Relaxed structures: Ge7Sn

In Ge7Sn, one Ge atom in 28 (site 6 of 7) was replaced by P, As or Sb. All runs used one cell of 32 atoms, in which the atoms and the lattice relaxed.

P substituting for Ge (site 6 of 7) in Ge7Sn (P3m1), 1 in 28, relaxed in LDA (GPAW):
{"group": "P3m1", "cell": {"a": 8.116, "c": 13.224}, "sites": [["Ge", "1a", 0, 0, 0.6663], ["Ge", "1b", "1/3", "2/3", 0.144], ["Ge", "1b", "1/3", "2/3", 0.3317], ["Ge", "1c", "2/3", "1/3", 0.0921], ["Ge", "1c", "2/3", "1/3", 0.6018], ["Ge", "1c", "2/3", "1/3", 0.9085], ["Ge", "3d", 0.1649, 0.3298, 0.0891], ["Ge", "3d", 0.1655, 0.331, 0.9044], ["Ge", "3d", 0.1671, 0.3343, 0.6068], ["Ge", "3d", 0.3317, 0.1659, 0.3334], ["Ge", "3d", 0.333, 0.1665, 0.1487], ["Ge", "3d", 0.501, 0.002, 0.662], ["Ge", "3d", 0.5021, 0.0042, 0.8468], ["P", "1a", 0, 0, 0.848], ["Sn", "1c", "2/3", "1/3", 0.4058], ["Sn", "3d", 0.1667, 0.3334, 0.4094]]}

As substituting for Ge (site 6 of 7) in Ge7Sn (P3m1), 1 in 28, relaxed in LDA (GPAW):
{"group": "P3m1", "cell": {"a": 8.142, "c": 13.26}, "sites": [["As", "1a", 0, 0, 0.8494], ["Ge", "1a", 0, 0, 0.6601], ["Ge", "1b", "1/3", "2/3", 0.147], ["Ge", "1b", "1/3", "2/3", 0.3331], ["Ge", "1c", "2/3", "1/3", 0.0915], ["Ge", "1c", "2/3", "1/3", 0.6025], ["Ge", "1c", "2/3", "1/3", 0.9081], ["Ge", "3d", 0.166, 0.3319, 0.0915], ["Ge", "3d", 0.1676, 0.3352, 0.6048], ["Ge", "3d", 0.1707, 0.3415, 0.9076], ["Ge", "3d", 0.333, 0.1665, 0.3332], ["Ge", "3d", 0.334, 0.167, 0.1485], ["Ge", "3d", 0.5007, 0.0015, 0.6608], ["Ge", "3d", 0.502, 0.004, 0.8459], ["Sn", "1c", "2/3", "1/3", 0.4067], ["Sn", "3d", 0.1664, 0.3327, 0.4081]]}

Sb substituting for Ge (site 6 of 7) in Ge7Sn (P3m1), 1 in 28, relaxed in LDA (GPAW):
{"group": "P3m1", "cell": {"a": 8.177, "c": 13.319}, "sites": [["Ge", "1a", 0, 0, 0.6495], ["Ge", "1b", "1/3", "2/3", 0.1497], ["Ge", "1b", "1/3", "2/3", 0.3332], ["Ge", "1c", "2/3", "1/3", 0.0912], ["Ge", "1c", "2/3", "1/3", 0.6029], ["Ge", "1c", "2/3", "1/3", 0.9081], ["Ge", "3d", 0.1671, 0.3341, 0.0939], ["Ge", "3d", 0.1687, 0.3374, 0.6024], ["Ge", "3d", 0.177, 0.3539, 0.9112], ["Ge", "3d", 0.3334, 0.1667, 0.3336], ["Ge", "3d", 0.3347, 0.1673, 0.1489], ["Ge", "3d", 0.5006, 0.0011, 0.6608], ["Ge", "3d", 0.5016, 0.0032, 0.8461], ["Sb", "1a", 0, 0, 0.8483], ["Sn", "1c", "2/3", "1/3", 0.407], ["Sn", "3d", 0.1669, 0.3338, 0.4066]]}
